PtPdSe2S2 (P21/c)

The starting structure is that of PdSe2 (Pbca), with 1/2 of the Se replaced by S and 1/2 of the Pd replaced by Pt in one ordered arrangement.

How was it computed?
Structure relaxed by PBEsol in the program GPAW. Also run on that structure: the hybrid HSE06@PBE (GPAW) and PBE (VASP).

Computing times, on virtual CPUs of a shared server
Method | k-points | One run
PBEsol (GPAW) | 4×3×4 | 97 s on 4 CPUs
PBE (VASP) | 4×3×4 | not given
HSE06@PBE (GPAW) | 2×2×2 | 2.7 min on 2 CPUs
One run is the wall time to compute the 12-atom cell from scratch, at fixed geometry with those k-points, plus any analysis of its bands, orbitals and charges, which differs between methods.

The HSE06@PBE k-mesh misses a band edge, which was reached by a step of 0.12 eV along the PBEsol bands. Spin-orbit coupling is left out of the properties listed below, though the crystal holds Pt. The formation energy's elemental references include the S8 molecule. In PBE, the conduction edge lies off the points of symmetry and was only roughly located, which at times puts the electron mass 10% or more off.

Where are the atoms?
data_PtPdSe2S2
_symmetry_space_group_name_H-M 'P21/c'
_symmetry_Int_Tables_number 14
_cell_length_a 5.676
_cell_length_b 7.939
_cell_length_c 5.543
_cell_angle_alpha 90
_cell_angle_beta 90.66
_cell_angle_gamma 90
loop_
_atom_site_label
_atom_site_fract_x
_atom_site_fract_y
_atom_site_fract_z
S1 0.3845 0.9279 0.1115
Se1 0.1151 0.3971 0.1058
Pd1 0 0 0
Pt1 0.5 0 0.5

Pd has 2 S at 2.33 and 2 Se at 2.43 Å; Pt has 2 S at 2.32 and 2 Se at 2.41 Å.

What is known of its stability?
At 0 K, PBEsol finds no imaginary vibration at the zone centre.

What does the calculation predict?
Property | Method and value
Band gap (eV) | PBEsol gives 0.29, HSE06@PBE gives 1.12, PBE gives 0.33
Formation energy (eV/atom) | PBEsol gives −0.291
Volume per atom (Å³) | PBEsol gives 20.81
Bulk modulus (GPa) | PBEsol gives 40
Harmonic-mean electron mass (m_e) | PBE gives 0.622
Harmonic-mean hole mass (m_e) | PBE gives 0.65
Shear modulus (GPa) | PBEsol gives 21

The machine-learned potential PET-OMat-S has no result, as it relaxes the parent to another structure.